Relaxed structures from a DFT study of Si on B's site in BN (F-43m)

They can include metastable forms, forms that only their symmetry keeps from distorting, and reference structures, such as a clean host or a free molecule. Many lattices were held, and may come from another functional.

A supercell with the defect (31 B, 32 N and 1 Si atoms, charge +1), relaxed in r2SCAN:
64
Lattice="0 7.2267 0 -7.2267 0 0 0 0 7.2267" pbc="T T T"
B -1.84 1.842 0.001
B -5.384 5.386 0.001
N -2.714 0.904 0.906
N -4.507 2.719 0.905
N -0.906 2.712 0.906
N -6.323 4.513 0.906
N -2.721 4.505 0.905
N -4.515 6.321 0.906
N -6.258 0.968 0.97
N -0.97 6.256 0.97
B -1.84 0.003 1.84
B -3.611 1.813 1.811
B -0.001 1.842 1.84
B -5.414 3.616 1.811
B -1.811 3.613 1.811
B -7.224 5.386 1.84
B -3.614 5.416 1.811
B -5.384 7.226 1.84
N -4.507 0.903 2.721
N -0.906 0.904 2.714
N -6.323 2.719 2.721
N -2.712 2.71 2.712
N -4.517 4.515 2.712
N -0.905 4.505 2.721
N -6.323 6.321 2.714
N -2.721 6.321 2.721
B -7.226 0.001 3.612
B -3.612 0.001 3.612
B -5.414 1.813 3.614
B -1.811 1.813 3.611
B -7.226 3.614 3.612
B -3.612 3.614 3.612
B -5.414 5.416 3.611
B -1.811 5.416 3.614
N -6.323 0.904 4.515
N -2.721 0.903 4.507
N -4.517 2.71 4.517
N -0.905 2.719 4.507
N -6.323 4.505 4.507
N -2.712 4.515 4.517
N -4.507 6.321 4.507
N -0.906 6.321 4.515
B -5.384 0.003 5.384
B -7.224 1.842 5.384
B -3.614 1.813 5.414
B -5.414 3.613 5.414
B -1.811 3.616 5.414
B -3.611 5.416 5.414
B -0.001 5.386 5.384
B -1.84 7.226 5.384
N -4.515 0.904 6.323
N -0.97 0.968 6.258
N -6.323 2.712 6.323
N -2.721 2.719 6.323
N -4.507 4.505 6.323
N -0.906 4.513 6.323
N -6.258 6.256 6.258
N -2.714 6.321 6.323
Si -7.226 0.001 7.226
B -3.612 0.001 7.226
B -5.384 1.842 7.224
B -7.226 3.614 7.226
B -3.612 3.614 7.226
B -1.84 5.386 7.224

A supercell with the defect (107 B, 108 N and 1 Si atoms, charge +1), relaxed in r2SCAN:
216
Lattice="0 10.84 0 -10.84 0 0 0 0 10.84" pbc="T T T"
B -7.217 0 0
B -3.623 0 0
Si 0 0 0
B -5.42 1.81 0
B -1.846 1.846 0.003
B -7.216 3.624 -0.001
B -3.624 3.624 0
B 0 3.623 0
B -9.03 5.42 0
B -5.42 5.42 0
B -1.81 5.42 0
B -7.216 7.216 0
B -3.624 7.216 -0.001
B 0 7.217 0
B -8.994 8.994 0.003
B -5.42 9.03 0
N -6.322 0.904 0.904
N -2.715 0.905 0.906
N -8.115 2.725 0.904
N -4.519 2.712 0.905
N -0.905 2.715 0.905
N -9.936 4.518 0.904
N -6.32 4.52 0.904
N -2.713 4.519 0.905
N -8.128 6.321 0.905
N -4.52 6.32 0.904
N -0.904 6.322 0.904
N -9.935 8.125 0.906
N -6.321 8.127 0.905
N -2.725 8.115 0.905
N -8.125 9.935 0.905
N -4.518 9.936 0.904
N -9.869 0.971 0.971
N -0.971 9.869 0.971
B -5.42 0 1.81
B -1.846 0.003 1.846
B -7.216 1.811 1.811
B -3.622 1.813 1.813
B -0.003 1.846 1.846
B -9.029 3.624 1.811
B -5.42 3.617 1.809
B -1.813 3.622 1.813
B -7.223 5.42 1.809
B -3.617 5.42 1.809
B 0 5.42 1.81
B -9.027 7.218 1.813
B -5.42 7.223 1.809
B -1.811 7.216 1.811
B -10.837 8.994 1.846
B -7.218 9.027 1.813
B -3.624 9.029 1.811
B -8.994 10.837 1.846
N -8.115 0.904 2.725
N -4.519 0.904 2.713
N -0.906 0.905 2.715
N -9.936 2.725 2.725
N -6.321 2.712 2.712
N -2.712 2.712 2.712
N -8.128 4.519 2.712
N -4.517 4.517 2.711
N -0.905 4.519 2.713
N -9.936 6.321 2.713
N -6.323 6.323 2.711
N -2.712 6.321 2.712
N -8.128 8.128 2.712
N -4.519 8.128 2.712
N -0.905 8.115 2.725
N -9.935 9.934 2.715
N -6.321 9.935 2.713
N -2.725 9.935 2.725
B -7.216 0 3.624
B -3.624 0.001 3.624
B 0 0 3.623
B -9.029 1.811 3.624
B -5.42 1.809 3.617
B -1.813 1.813 3.622
B -7.224 3.616 3.615
B -3.616 3.616 3.616
B 0 3.624 3.624
B -9.031 5.42 3.617
B -5.42 5.42 3.615
B -1.809 5.42 3.617
B -7.224 7.224 3.616
B -3.615 7.225 3.615
B 0.001 7.216 3.624
B -9.027 9.027 3.622
B -5.42 9.031 3.617
B -1.811 9.029 3.624
N -9.936 0.904 4.518
N -6.32 0.904 4.52
N -2.713 0.904 4.519
N -8.128 2.712 4.519
N -4.517 2.711 4.517
N -0.905 2.712 4.519
N -9.936 4.52 4.52
N -6.323 4.517 4.517
N -2.711 4.517 4.517
N -8.129 6.323 4.517
N -4.517 6.323 4.517
N -0.904 6.32 4.52
N -9.936 8.127 4.519
N -6.323 8.129 4.517
N -2.712 8.128 4.519
N -8.128 9.935 4.519
N -4.52 9.936 4.52
N -0.904 9.936 4.518
B -9.03 0 5.42
B -5.42 0 5.42
B -1.81 0 5.42
B -7.223 1.809 5.42
B -3.617 1.809 5.42
B 0 1.81 5.42
B -9.031 3.617 5.42
B -5.42 3.615 5.42
B -1.809 3.617 5.42
B -7.225 5.42 5.42
B -3.615 5.42 5.42
B 0 5.42 5.42
B -9.031 7.223 5.42
B -5.42 7.225 5.42
B -1.809 7.223 5.42
B -7.223 9.031 5.42
B -3.617 9.031 5.42
B 0 9.03 5.42
N -8.128 0.904 6.321
N -4.52 0.904 6.32
N -0.904 0.904 6.322
N -9.936 2.712 6.321
N -6.323 2.711 6.323
N -2.712 2.712 6.321
N -8.129 4.517 6.323
N -4.517 4.517 6.323
N -0.904 4.52 6.32
N -9.936 6.32 6.32
N -6.323 6.323 6.323
N -2.711 6.323 6.323
N -8.128 8.128 6.321
N -4.517 8.129 6.323
N -0.905 8.127 6.321
N -9.936 9.936 6.322
N -6.32 9.936 6.32
N -2.713 9.935 6.321
B -7.216 0.001 7.216
B -3.624 0 7.216
B 0 0 7.217
B -9.027 1.813 7.218
B -5.42 1.809 7.223
B -1.811 1.811 7.216
B -7.224 3.616 7.224
B -3.615 3.616 7.224
B 0.001 3.624 7.216
B -9.031 5.42 7.223
B -5.42 5.42 7.225
B -1.809 5.42 7.223
B -7.224 7.225 7.224
B -3.616 7.224 7.224
B 0 7.216 7.216
B -9.029 9.029 7.216
B -5.42 9.031 7.223
B -1.813 9.027 7.218
N -9.935 0.905 8.125
N -6.321 0.904 8.128
N -2.725 0.904 8.115
N -8.128 2.712 8.128
N -4.519 2.712 8.128
N -0.904 2.725 8.115
N -9.936 4.519 8.128
N -6.323 4.517 8.129
N -2.712 4.519 8.128
N -8.128 6.321 8.128
N -4.517 6.323 8.129
N -0.905 6.321 8.128
N -9.936 8.115 8.115
N -6.321 8.128 8.128
N -2.712 8.128 8.128
N -8.115 9.936 8.115
N -4.519 9.935 8.128
N -0.905 9.935 8.125
B -8.994 0.003 8.994
B -5.42 0 9.03
B -10.837 1.846 8.994
B -7.218 1.813 9.027
B -3.624 1.811 9.029
B -9.027 3.622 9.027
B -5.42 3.617 9.031
B -1.811 3.624 9.029
B -7.223 5.42 9.031
B -3.617 5.42 9.031
B 0 5.42 9.03
B -9.029 7.216 9.029
B -5.42 7.223 9.031
B -1.813 7.218 9.027
B -7.216 9.029 9.029
B -3.622 9.027 9.027
B -0.003 8.994 8.994
B -1.846 10.837 8.994
N -8.125 0.905 9.935
N -4.518 0.904 9.936
N -0.971 0.971 9.869
N -9.935 2.715 9.935
N -6.321 2.712 9.936
N -2.725 2.725 9.936
N -8.128 4.519 9.936
N -4.52 4.52 9.936
N -0.904 4.518 9.936
N -9.936 6.322 9.936
N -6.32 6.32 9.936
N -2.713 6.321 9.936
N -8.115 8.115 9.936
N -4.519 8.127 9.936
N -0.906 8.125 9.935
N -9.869 9.869 9.869
N -6.322 9.936 9.936
N -2.715 9.934 9.935
B -8.994 1.846 10.837
B -1.846 8.994 10.837

A supercell with the defect (31 B, 32 N and 1 Si atoms, charge +1), relaxed in HSE06 with r2SCAN's correction to the forces for the k-mesh:
64
Lattice="0 7.1949 0 -7.1949 0 0 0 0 7.1949" pbc="T T T"
B -1.832 1.834 0.001
B -5.361 5.362 0.001
N -2.702 0.9 0.901
N -4.487 2.708 0.902
N -0.901 2.7 0.901
N -6.295 4.493 0.901
N -2.71 4.485 0.902
N -4.495 6.293 0.901
N -6.228 0.967 0.969
N -0.969 6.226 0.969
B -1.832 0.003 1.832
B -3.595 1.805 1.803
B -0.001 1.834 1.832
B -5.39 3.6 1.803
B -1.803 3.597 1.803
B -7.192 5.362 1.832
B -3.598 5.392 1.803
B -5.361 7.194 1.832
N -4.487 0.9 2.71
N -0.901 0.9 2.702
N -6.295 2.708 2.71
N -2.7 2.698 2.7
N -4.497 4.495 2.7
N -0.902 4.485 2.71
N -6.295 6.293 2.702
N -2.71 6.293 2.71
B -7.194 0.001 3.596
B -3.596 0.001 3.596
B -5.39 1.805 3.598
B -1.803 1.805 3.595
B -7.194 3.598 3.596
B -3.596 3.598 3.596
B -5.39 5.392 3.595
B -1.803 5.392 3.598
N -6.295 0.9 4.495
N -2.71 0.9 4.487
N -4.497 2.698 4.497
N -0.902 2.708 4.487
N -6.295 4.485 4.487
N -2.7 4.495 4.497
N -4.487 6.293 4.487
N -0.901 6.293 4.495
B -5.361 0.003 5.361
B -7.192 1.834 5.361
B -3.598 1.805 5.39
B -5.39 3.597 5.39
B -1.803 3.6 5.39
B -3.595 5.392 5.39
B -0.001 5.362 5.361
B -1.832 7.194 5.361
N -0.969 0.967 6.228
N -6.228 6.226 6.228
N -4.495 0.9 6.295
N -6.295 2.7 6.295
N -2.71 2.708 6.295
N -4.487 4.485 6.295
N -0.901 4.493 6.295
N -2.702 6.293 6.295
Si -7.194 0.001 7.194
B -3.596 0.001 7.194
B -5.361 1.834 7.192
B -7.194 3.598 7.194
B -3.596 3.598 7.194
B -1.832 5.362 7.192

A supercell with the defect (31 B, 32 N and 1 Si atoms, charge +1), relaxed in PBEsol with r2SCAN's correction to the forces for the k-mesh:
64
Lattice="0 7.2134 0 -7.2134 0 0 0 0 7.2134" pbc="T T T"
B -1.837 1.839 0.001
B -5.374 5.376 0.001
N -2.709 0.902 0.904
N -4.498 2.715 0.904
N -0.904 2.707 0.904
N -6.312 4.505 0.904
N -2.717 4.496 0.904
N -4.507 6.31 0.904
N -6.242 0.972 0.974
N -0.974 6.239 0.974
B -1.837 0.003 1.837
B -3.604 1.81 1.808
B -0.001 1.839 1.837
B -5.404 3.609 1.808
B -1.808 3.606 1.808
B -7.21 5.376 1.837
B -3.607 5.406 1.808
B -5.374 7.212 1.837
N -4.498 0.902 2.717
N -0.904 0.902 2.709
N -6.311 2.715 2.717
N -2.707 2.705 2.707
N -4.509 4.507 2.707
N -0.904 4.496 2.717
N -6.312 6.31 2.709
N -2.717 6.309 2.717
B -7.212 0.001 3.606
B -3.606 0.001 3.606
B -5.404 1.81 3.607
B -1.808 1.81 3.604
B -7.212 3.608 3.606
B -3.606 3.608 3.606
B -5.404 5.406 3.604
B -1.808 5.406 3.607
N -6.312 0.902 4.507
N -2.717 0.902 4.498
N -4.509 2.705 4.509
N -0.904 2.715 4.498
N -6.311 4.496 4.498
N -2.707 4.507 4.509
N -4.498 6.309 4.498
N -0.904 6.31 4.507
B -5.374 0.003 5.374
B -7.21 1.839 5.374
B -3.607 1.81 5.404
B -5.404 3.606 5.404
B -1.808 3.609 5.404
B -3.604 5.406 5.404
B -0.001 5.376 5.374
B -1.837 7.212 5.374
N -0.974 0.972 6.242
N -6.242 6.24 6.242
N -4.507 0.902 6.312
N -6.312 2.707 6.312
N -2.717 2.715 6.311
N -4.498 4.496 6.311
N -0.904 4.505 6.312
N -2.709 6.31 6.312
Si -7.213 0.001 7.213
B -3.606 0.001 7.212
B -5.374 1.839 7.21
B -7.212 3.608 7.212
B -3.606 3.608 7.212
B -1.837 5.376 7.21
